Crystal record: TiVSiGe (Pmmn)

TiVSiGe was derived from TiVSi2 (Pmm2; itself made from TiSi by substitution) by making a 1 + 1 superlattice of Si and Ge (001) planes (on the ordered crystal's own axes).

Method
r2SCAN: meta-GGA DFT (VASP), gave the structure
PBEsol: plane-wave DFT (GPAW), relaxed for itself
PET-OMat-S: machine-learned potential, relaxed for itself
revTPSS: meta-GGA DFT (VASP), at the r2SCAN geometry

Computing times, on virtual CPUs of a shared server
Method | k-points | One run
r2SCAN (VASP) | 12×9×5 | not given
r2SCAN (GPAW) | 12×9×5 | 4.2 min on 8 CPUs
PBEsol (GPAW) | 12×9×5 | 2.9 min on 6 CPUs
revTPSS (VASP) | 12×9×5 | not given
PET-OMat-S | n/a | under 1 s on 1 CPU
One run is the wall time to compute the 8-atom cell from scratch, at fixed geometry with those k-points, plus any analysis of its bands, orbitals and charges, which differs between methods.

A machine-learned potential finds that this structure, once disturbed, distorts and gains at least 113 meV per atom. The density of states is a broadened average over interpolated bands, and can be 20% or more from the value at the Fermi level itself. The k-mesh alone can make changes of about 3% in the density of states, so its trend here is hardly resolved.

Structure
{"space_group": "Pmmn (No. 59, origin choice 1)", "abc_angstrom": [3.509, 4.424, 7.404], "angles": [90, 90, 90], "sites": [["Ge", "2b", 0, 0.5, 0.4973], ["Si", "2b", 0, 0.5, 0.0026], ["Ti", "2a", 0, 0, 0.2421], ["V", "2a", 0, 0, 0.7599]]}

Properties
Property | Method and value
Formation energy (eV/atom) | r2SCAN gives −0.355, PBEsol gives −0.422, PET-OMat-S gives −0.352
Volume per atom (Å³) | r2SCAN gives 14.37, PBEsol gives 14.17, PET-OMat-S gives 14.62
Density of states within 0.4 eV of E_F (states/eV per atom) | r2SCAN gives 0.56, PBEsol gives 0.64, revTPSS gives 0.61

It has no band gap in r2SCAN, and the states at the Fermi level are mainly V d and Ti d.

Stability
At 0 K, PET-OMat-S finds it unstable, with imaginary vibration at the zone centre (down to 68i cm⁻¹).